Relaxed structures from a DFT study of ZnO (P63mc) with Zr on 2.78% of the Zn sites (1.2×10²¹ cm⁻³); periodic array of neutral dopants, at the undoped r2SCAN lattice

They can include metastable forms, forms that only their symmetry keeps from distorting, and reference structures, such as a clean host or a free molecule. Many lattices were held, and may come from another functional.

A doped cell (36 O, 35 Zn and 1 Zr atoms), relaxed in r2SCAN on the undoped crystal's lattice:
72
Lattice="9.7064 0 0 4.8532 8.406 0 0 0 10.4233" pbc="T T T"
Zn 6.409 1.931 0.023
Zn 9.769 1.932 0.023
Zn 4.877 4.582 0.024
Zn 11.301 4.582 0.023
Zn 8.089 4.671 0.009
Zn 6.558 7.495 0.022
Zn 9.62 7.494 0.023
O 3.235 1.868 1.947
O 12.941 7.472 1.902
O 6.482 1.856 1.977
O 9.695 1.856 1.977
O 4.849 4.686 1.978
O 8.088 4.671 1.972
O 11.329 4.685 1.976
O 6.454 7.469 1.976
O 9.721 7.469 1.977
Zn 1.63 0.941 2.605
Zn 4.84 0.942 2.605
Zn 3.236 3.722 2.606
Zn 6.476 3.738 2.61
Zn 9.702 3.738 2.609
Zn 8.086 6.534 2.609
Zn 8.088 0.987 2.685
Zn 4.898 6.512 2.685
Zn 11.274 6.509 2.686
O 1.621 0.936 4.57
O 4.85 0.936 4.57
O 8.09 0.91 4.632
O 3.236 3.732 4.571
O 6.473 3.736 4.574
O 9.707 3.737 4.573
O 4.833 6.55 4.631
O 8.088 6.538 4.574
O 11.345 6.55 4.632
Zn 3.236 1.868 5.202
Zn 6.451 1.875 5.197
Zn 9.727 1.877 5.196
Zn 4.851 4.649 5.196
Zn 11.329 4.649 5.198
Zn 8.089 4.67 5.194
Zn 6.487 7.486 5.197
Zn 9.69 7.486 5.197
Zn 12.942 7.472 5.31
O 3.236 1.868 7.179
O 6.454 1.875 7.179
O 9.724 1.876 7.179
O 4.851 4.651 7.179
O 8.089 4.67 7.17
O 11.327 4.651 7.18
O 6.486 7.484 7.179
O 9.692 7.483 7.179
O 12.942 7.472 7.367
Zn 8.089 1.01 7.711
Zn 4.919 6.5 7.712
Zn 11.259 6.5 7.712
Zn 1.628 0.941 7.8
Zn 4.842 0.94 7.801
Zn 3.236 3.723 7.801
Zn 6.48 3.741 7.788
Zn 9.697 3.742 7.788
Zn 8.089 6.528 7.787
O 1.603 0.926 9.785
O 4.868 0.925 9.786
O 8.089 0.97 9.788
O 6.486 3.744 9.769
O 9.691 3.745 9.769
O 3.236 3.752 9.785
O 4.884 6.52 9.789
O 8.089 6.521 9.768
O 11.293 6.519 9.788
Zr 12.942 7.472 10.334
Zn 3.236 1.867 10.401
